Relaxed structures: Ba2OS

Biaxial strain was applied to Ba2OS in the (0001) plane. Positive strain is tensile. Indices refer to the conventional cell of the ordered crystal (R-3m). The atoms and the rest of the lattice relaxed, so that the only stress is the imposed one.

Ba2OS (R-3m), relaxed in PBEsol (VASP):
{"group": "R-3m", "cell": {"a": 4.149, "c": 20.623}, "sites": [["Ba", "6c", 0, 0, 0.2389], ["O", "3b", 0, 0, 0.5], ["S", "3a", 0, 0, 0]]}

Ba2OS (R-3m), relaxed in LDA (Quantum ESPRESSO):
{"group": "R-3m", "cell": {"a": 4.12, "c": 20.47}, "sites": [["Ba", "6c", 0, 0, 0.2386], ["O", "3b", 0, 0, 0.5], ["S", "3a", 0, 0, 0]]}

Ba2OS (R-3m), relaxed in PBE+D3(BJ) (CP2K):
{"group": "R-3m", "cell": {"a": 4.219, "c": 20.994}, "sites": [["Ba", "6c", 0, 0, 0.2399], ["O", "3b", 0, 0, 0.5], ["S", "3a", 0, 0, 0]]}

Ba2OS (R-3m), -1% biaxial strain in the (0001) plane, relaxed in PBEsol (VASP):
{"group": "R-3m", "cell": {"a": 4.107, "c": 20.804}, "sites": [["Ba", "6c", 0, 0, 0.2389], ["O", "3b", 0, 0, 0.5], ["S", "3a", 0, 0, 0]]}

Ba2OS (R-3m), -1% biaxial strain in the (0001) plane, relaxed in LDA (Quantum ESPRESSO):
{"group": "R-3m", "cell": {"a": 4.079, "c": 20.663}, "sites": [["Ba", "6c", 0, 0, 0.2386], ["O", "3b", 0, 0, 0.5], ["S", "3a", 0, 0, 0]]}

Ba2OS (R-3m), -1% biaxial strain in the (0001) plane, relaxed in PBE+D3(BJ) (CP2K):
{"group": "R-3m", "cell": {"a": 4.177, "c": 21.151}, "sites": [["Ba", "6c", 0, 0, 0.2399], ["O", "3b", 0, 0, 0.5], ["S", "3a", 0, 0, 0]]}

Ba2OS (R-3m), +1% biaxial strain in the (0001) plane, relaxed in PBEsol (VASP):
{"group": "R-3m", "cell": {"a": 4.19, "c": 20.439}, "sites": [["Ba", "6c", 0, 0, 0.2388], ["O", "3b", 0, 0, 0.5], ["S", "3a", 0, 0, 0]]}

Ba2OS (R-3m), +1% biaxial strain in the (0001) plane, relaxed in LDA (Quantum ESPRESSO):
{"group": "R-3m", "cell": {"a": 4.161, "c": 20.272}, "sites": [["Ba", "6c", 0, 0, 0.2385], ["O", "3b", 0, 0, 0.5], ["S", "3a", 0, 0, 0]]}

Ba2OS (R-3m), +1% biaxial strain in the (0001) plane, relaxed in PBE+D3(BJ) (CP2K):
{"group": "R-3m", "cell": {"a": 4.261, "c": 20.837}, "sites": [["Ba", "6c", 0, 0, 0.2399], ["O", "3b", 0, 0, 0.5], ["S", "3a", 0, 0, 0]]}

Ba2OS (R-3m), +2% biaxial strain in the (0001) plane, relaxed in PBEsol (VASP):
{"group": "R-3m", "cell": {"a": 4.232, "c": 20.255}, "sites": [["Ba", "6c", 0, 0, 0.2388], ["O", "3b", 0, 0, 0.5], ["S", "3a", 0, 0, 0]]}

Ba2OS (R-3m), +2% biaxial strain in the (0001) plane, relaxed in LDA (Quantum ESPRESSO):
{"group": "R-3m", "cell": {"a": 4.203, "c": 20.072}, "sites": [["Ba", "6c", 0, 0, 0.2384], ["O", "3b", 0, 0, 0.5], ["S", "3a", 0, 0, 0]]}

Ba2OS (R-3m), +2% biaxial strain in the (0001) plane, relaxed in PBE+D3(BJ) (CP2K):
{"group": "R-3m", "cell": {"a": 4.304, "c": 20.678}, "sites": [["Ba", "6c", 0, 0, 0.2399], ["O", "3b", 0, 0, 0.5], ["S", "3a", 0, 0, 0]]}

Ba2OS (R-3m), +2% biaxial strain in the (0001) plane, other dimensions held, relaxed in PBEsol (VASP):
{"group": "R-3m", "cell": {"a": 4.232, "c": 20.623}, "sites": [["Ba", "6c", 0, 0, 0.2391], ["O", "3b", 0, 0, 0.5], ["S", "3a", 0, 0, 0]]}

Ba2OS (R-3m), +2% biaxial strain in the (0001) plane, other dimensions held, relaxed in LDA (Quantum ESPRESSO):
{"group": "R-3m", "cell": {"a": 4.203, "c": 20.47}, "sites": [["Ba", "6c", 0, 0, 0.2388], ["O", "3b", 0, 0, 0.5], ["S", "3a", 0, 0, 0]]}

Ba2OS (R-3m), +2% biaxial strain in the (0001) plane, other dimensions held, relaxed in PBE+D3(BJ) (CP2K):
{"group": "R-3m", "cell": {"a": 4.304, "c": 20.996}, "sites": [["Ba", "6c", 0, 0, 0.2401], ["O", "3b", 0, 0, 0.5], ["S", "3a", 0, 0, 0]]}
